Relaxed structures: Mg2Cd2HgSeTe4

Biaxial strain was applied to Mg2Cd2HgSeTe4 in the (010) plane. Positive strain is tensile. Indices refer to the conventional cell of the ordered crystal (Cm). The atoms and the rest of the lattice relaxed, so that the only stress is the imposed one.

Mg2Cd2HgSeTe4 (Cm), relaxed in SCAN+rVV10 (VASP):
{"group": "Cm", "cell": {"a": 23.521, "b": 4.537, "c": 6.335, "beta": 105.61}, "sites": [["Cd", "2a", 0.0933, 0, 0.0835], ["Cd", "2a", 0.3005, 0, 0.3018], ["Hg", "2a", 0.4991, 0, 0.5085], ["Mg", "2a", 0.2002, 0.5, 0.7], ["Mg", "2a", 0.4079, 0.5, 0.8988], ["Se", "2a", 0.498, 0.5, 0.7488], ["Te", "2a", 0.0987, 0.5, 0.3523], ["Te", "2a", 0.1978, 0, 0.9466], ["Te", "2a", 0.3028, 0.5, 0.5642], ["Te", "2a", 0.4016, 0, 0.1455]]}

Mg2Cd2HgSeTe4 (Cm), -1% biaxial strain in the (010) plane, relaxed in HSE06 (our DFT code):
{"group": "Cm", "cell": {"a": 23.437, "b": 4.605, "c": 6.343, "beta": 105.62}, "sites": [["Cd", "2a", 0.0937, 0, 0.0899], ["Cd", "2a", 0.2993, 0, 0.2975], ["Hg", "2a", 0.4988, 0, 0.5178], ["Mg", "2a", 0.2011, 0.5, 0.7003], ["Mg", "2a", 0.4073, 0.5, 0.8997], ["Se", "2a", 0.4985, 0.5, 0.7499], ["Te", "2a", 0.0992, 0.5, 0.3529], ["Te", "2a", 0.1973, 0, 0.9405], ["Te", "2a", 0.3031, 0.5, 0.5586], ["Te", "2a", 0.4018, 0, 0.1428]]}

Mg2Cd2HgSeTe4 (Cm), -1% biaxial strain in the (010) plane, relaxed in PBEsol (our DFT code):
{"group": "Cm", "cell": {"a": 23.277, "b": 4.577, "c": 6.286, "beta": 105.65}, "sites": [["Cd", "2a", 0.0937, 0, 0.0907], ["Cd", "2a", 0.299, 0, 0.2972], ["Hg", "2a", 0.4988, 0, 0.519], ["Mg", "2a", 0.2011, 0.5, 0.6998], ["Mg", "2a", 0.4078, 0.5, 0.9007], ["Se", "2a", 0.4992, 0.5, 0.7491], ["Te", "2a", 0.0987, 0.5, 0.3508], ["Te", "2a", 0.197, 0, 0.9419], ["Te", "2a", 0.3034, 0.5, 0.557], ["Te", "2a", 0.4013, 0, 0.1439]]}

Mg2Cd2HgSeTe4 (Cm), -1% biaxial strain in the (010) plane, relaxed in r2SCAN (our DFT code):
{"group": "Cm", "cell": {"a": 23.428, "b": 4.612, "c": 6.336, "beta": 105.58}, "sites": [["Cd", "2a", 0.0936, 0, 0.09], ["Cd", "2a", 0.2993, 0, 0.2975], ["Hg", "2a", 0.4988, 0, 0.5184], ["Mg", "2a", 0.2011, 0.5, 0.7006], ["Mg", "2a", 0.4073, 0.5, 0.8999], ["Se", "2a", 0.4985, 0.5, 0.7508], ["Te", "2a", 0.0993, 0.5, 0.3525], ["Te", "2a", 0.1972, 0, 0.9401], ["Te", "2a", 0.3032, 0.5, 0.5585], ["Te", "2a", 0.4017, 0, 0.1418]]}

Mg2Cd2HgSeTe4 (Cm), -1% biaxial strain in the (010) plane, relaxed in SCAN+rVV10 (VASP):
{"group": "Cm", "cell": {"a": 23.285, "b": 4.581, "c": 6.27, "beta": 105.62}, "sites": [["Cd", "2a", 0.0934, 0, 0.0853], ["Cd", "2a", 0.3003, 0, 0.3026], ["Hg", "2a", 0.4989, 0, 0.5113], ["Mg", "2a", 0.2003, 0.5, 0.7021], ["Mg", "2a", 0.4079, 0.5, 0.9012], ["Se", "2a", 0.4979, 0.5, 0.7471], ["Te", "2a", 0.0988, 0.5, 0.351], ["Te", "2a", 0.1977, 0, 0.9439], ["Te", "2a", 0.3029, 0.5, 0.5624], ["Te", "2a", 0.4016, 0, 0.1431]]}

Mg2Cd2HgSeTe4 (Cm), -2% biaxial strain in the (010) plane, relaxed in HSE06 (our DFT code):
{"group": "Cm", "cell": {"a": 23.2, "b": 4.65, "c": 6.279, "beta": 105.62}, "sites": [["Cd", "2a", 0.0937, 0, 0.0921], ["Cd", "2a", 0.2993, 0, 0.2994], ["Hg", "2a", 0.4988, 0, 0.5203], ["Mg", "2a", 0.2012, 0.5, 0.7026], ["Mg", "2a", 0.4073, 0.5, 0.9017], ["Se", "2a", 0.4984, 0.5, 0.7478], ["Te", "2a", 0.0993, 0.5, 0.3513], ["Te", "2a", 0.1972, 0, 0.9379], ["Te", "2a", 0.3031, 0.5, 0.5567], ["Te", "2a", 0.4018, 0, 0.1403]]}

Mg2Cd2HgSeTe4 (Cm), -2% biaxial strain in the (010) plane, relaxed in PBEsol (our DFT code):
{"group": "Cm", "cell": {"a": 23.042, "b": 4.624, "c": 6.222, "beta": 105.65}, "sites": [["Cd", "2a", 0.0936, 0, 0.093], ["Cd", "2a", 0.2988, 0, 0.2993], ["Hg", "2a", 0.4988, 0, 0.5214], ["Mg", "2a", 0.2013, 0.5, 0.7024], ["Mg", "2a", 0.4079, 0.5, 0.903], ["Se", "2a", 0.4991, 0.5, 0.7468], ["Te", "2a", 0.0989, 0.5, 0.3491], ["Te", "2a", 0.1968, 0, 0.9389], ["Te", "2a", 0.3035, 0.5, 0.5551], ["Te", "2a", 0.4012, 0, 0.1411]]}

Mg2Cd2HgSeTe4 (Cm), -2% biaxial strain in the (010) plane, relaxed in r2SCAN (our DFT code):
{"group": "Cm", "cell": {"a": 23.192, "b": 4.658, "c": 6.272, "beta": 105.58}, "sites": [["Cd", "2a", 0.0936, 0, 0.0923], ["Cd", "2a", 0.2992, 0, 0.2993], ["Hg", "2a", 0.4989, 0, 0.5213], ["Mg", "2a", 0.2012, 0.5, 0.7028], ["Mg", "2a", 0.4073, 0.5, 0.902], ["Se", "2a", 0.4984, 0.5, 0.7486], ["Te", "2a", 0.0995, 0.5, 0.3506], ["Te", "2a", 0.1971, 0, 0.9373], ["Te", "2a", 0.3032, 0.5, 0.5564], ["Te", "2a", 0.4017, 0, 0.1394]]}

Mg2Cd2HgSeTe4 (Cm), -2% biaxial strain in the (010) plane, relaxed in SCAN+rVV10 (VASP):
{"group": "Cm", "cell": {"a": 23.05, "b": 4.631, "c": 6.207, "beta": 105.62}, "sites": [["Cd", "2a", 0.0938, 0, 0.0911], ["Cd", "2a", 0.3005, 0, 0.3022], ["Hg", "2a", 0.4983, 0, 0.5166], ["Mg", "2a", 0.2005, 0.5, 0.7037], ["Mg", "2a", 0.4078, 0.5, 0.9021], ["Se", "2a", 0.4982, 0.5, 0.746], ["Te", "2a", 0.0986, 0.5, 0.3506], ["Te", "2a", 0.1975, 0, 0.9401], ["Te", "2a", 0.303, 0.5, 0.5583], ["Te", "2a", 0.4018, 0, 0.1393]]}

Mg2Cd2HgSeTe4 (Cm), -3% biaxial strain in the (010) plane, relaxed in HSE06 (our DFT code):
{"group": "Cm", "cell": {"a": 22.964, "b": 4.696, "c": 6.215, "beta": 105.62}, "sites": [["Cd", "2a", 0.0936, 0, 0.0944], ["Cd", "2a", 0.2991, 0, 0.3015], ["Hg", "2a", 0.4988, 0, 0.5228], ["Mg", "2a", 0.2013, 0.5, 0.7051], ["Mg", "2a", 0.4073, 0.5, 0.904], ["Se", "2a", 0.4983, 0.5, 0.7455], ["Te", "2a", 0.0995, 0.5, 0.3495], ["Te", "2a", 0.1971, 0, 0.935], ["Te", "2a", 0.3032, 0.5, 0.5547], ["Te", "2a", 0.4017, 0, 0.1375]]}

Mg2Cd2HgSeTe4 (Cm), -3% biaxial strain in the (010) plane, relaxed in PBEsol (our DFT code):
{"group": "Cm", "cell": {"a": 22.807, "b": 4.672, "c": 6.159, "beta": 105.65}, "sites": [["Cd", "2a", 0.0935, 0, 0.0955], ["Cd", "2a", 0.2987, 0, 0.3014], ["Hg", "2a", 0.4987, 0, 0.524], ["Mg", "2a", 0.2015, 0.5, 0.7052], ["Mg", "2a", 0.408, 0.5, 0.9056], ["Se", "2a", 0.499, 0.5, 0.7441], ["Te", "2a", 0.0991, 0.5, 0.3473], ["Te", "2a", 0.1966, 0, 0.9358], ["Te", "2a", 0.3036, 0.5, 0.553], ["Te", "2a", 0.4012, 0, 0.1382]]}

Mg2Cd2HgSeTe4 (Cm), -3% biaxial strain in the (010) plane, relaxed in r2SCAN (our DFT code):
{"group": "Cm", "cell": {"a": 22.955, "b": 4.706, "c": 6.208, "beta": 105.58}, "sites": [["Cd", "2a", 0.0935, 0, 0.0948], ["Cd", "2a", 0.2991, 0, 0.3014], ["Hg", "2a", 0.4988, 0, 0.5242], ["Mg", "2a", 0.2014, 0.5, 0.7053], ["Mg", "2a", 0.4074, 0.5, 0.9044], ["Se", "2a", 0.4983, 0.5, 0.7462], ["Te", "2a", 0.0996, 0.5, 0.3487], ["Te", "2a", 0.197, 0, 0.9343], ["Te", "2a", 0.3033, 0.5, 0.5542], ["Te", "2a", 0.4017, 0, 0.1366]]}

Mg2Cd2HgSeTe4 (Cm), -3% biaxial strain in the (010) plane, relaxed in SCAN+rVV10 (VASP):
{"group": "Cm", "cell": {"a": 22.815, "b": 4.684, "c": 6.143, "beta": 105.62}, "sites": [["Cd", "2a", 0.0937, 0, 0.0914], ["Cd", "2a", 0.2982, 0, 0.3079], ["Hg", "2a", 0.4986, 0, 0.5145], ["Mg", "2a", 0.2011, 0.5, 0.7066], ["Mg", "2a", 0.4091, 0.5, 0.9082], ["Se", "2a", 0.4984, 0.5, 0.7415], ["Te", "2a", 0.0995, 0.5, 0.3471], ["Te", "2a", 0.1973, 0, 0.9353], ["Te", "2a", 0.3037, 0.5, 0.5596], ["Te", "2a", 0.4005, 0, 0.1378]]}

Mg2Cd2HgSeTe4 (Cm), -3% biaxial strain in the (010) plane, other dimensions held, relaxed in HSE06 (our DFT code):
{"group": "Cm", "cell": {"a": 22.964, "b": 4.563, "c": 6.215, "beta": 105.62}, "sites": [["Cd", "2a", 0.0935, 0, 0.092], ["Cd", "2a", 0.2989, 0, 0.2973], ["Hg", "2a", 0.4987, 0, 0.5211], ["Mg", "2a", 0.2016, 0.5, 0.7016], ["Mg", "2a", 0.4074, 0.5, 0.9019], ["Se", "2a", 0.4983, 0.5, 0.7479], ["Te", "2a", 0.0995, 0.5, 0.3529], ["Te", "2a", 0.1968, 0, 0.9372], ["Te", "2a", 0.3035, 0.5, 0.5578], ["Te", "2a", 0.4017, 0, 0.1403]]}

Mg2Cd2HgSeTe4 (Cm), -3% biaxial strain in the (010) plane, other dimensions held, relaxed in PBEsol (our DFT code):
{"group": "Cm", "cell": {"a": 22.807, "b": 4.532, "c": 6.159, "beta": 105.65}, "sites": [["Cd", "2a", 0.0935, 0, 0.0932], ["Cd", "2a", 0.2982, 0, 0.2969], ["Hg", "2a", 0.4984, 0, 0.5212], ["Mg", "2a", 0.202, 0.5, 0.7012], ["Mg", "2a", 0.4083, 0.5, 0.9033], ["Se", "2a", 0.4991, 0.5, 0.747], ["Te", "2a", 0.0991, 0.5, 0.3516], ["Te", "2a", 0.1963, 0, 0.9379], ["Te", "2a", 0.3041, 0.5, 0.5568], ["Te", "2a", 0.401, 0, 0.1409]]}

Mg2Cd2HgSeTe4 (Cm), -3% biaxial strain in the (010) plane, other dimensions held, relaxed in r2SCAN (our DFT code):
{"group": "Cm", "cell": {"a": 22.955, "b": 4.569, "c": 6.208, "beta": 105.58}, "sites": [["Cd", "2a", 0.0934, 0, 0.0921], ["Cd", "2a", 0.2989, 0, 0.2972], ["Hg", "2a", 0.4988, 0, 0.5219], ["Mg", "2a", 0.2017, 0.5, 0.7018], ["Mg", "2a", 0.4074, 0.5, 0.9021], ["Se", "2a", 0.4983, 0.5, 0.7486], ["Te", "2a", 0.0997, 0.5, 0.3525], ["Te", "2a", 0.1967, 0, 0.9367], ["Te", "2a", 0.3036, 0.5, 0.5576], ["Te", "2a", 0.4017, 0, 0.1395]]}

Mg2Cd2HgSeTe4 (Cm), -3% biaxial strain in the (010) plane, other dimensions held, relaxed in SCAN+rVV10 (VASP):
{"group": "Cm", "cell": {"a": 22.815, "b": 4.538, "c": 6.143, "beta": 105.62}, "sites": [["Cd", "2a", 0.0937, 0, 0.0914], ["Cd", "2a", 0.2983, 0, 0.2959], ["Hg", "2a", 0.499, 0, 0.5184], ["Mg", "2a", 0.2017, 0.5, 0.7015], ["Mg", "2a", 0.4081, 0.5, 0.9048], ["Se", "2a", 0.4982, 0.5, 0.7476], ["Te", "2a", 0.0992, 0.5, 0.3528], ["Te", "2a", 0.1964, 0, 0.9362], ["Te", "2a", 0.3039, 0.5, 0.559], ["Te", "2a", 0.4016, 0, 0.1424]]}
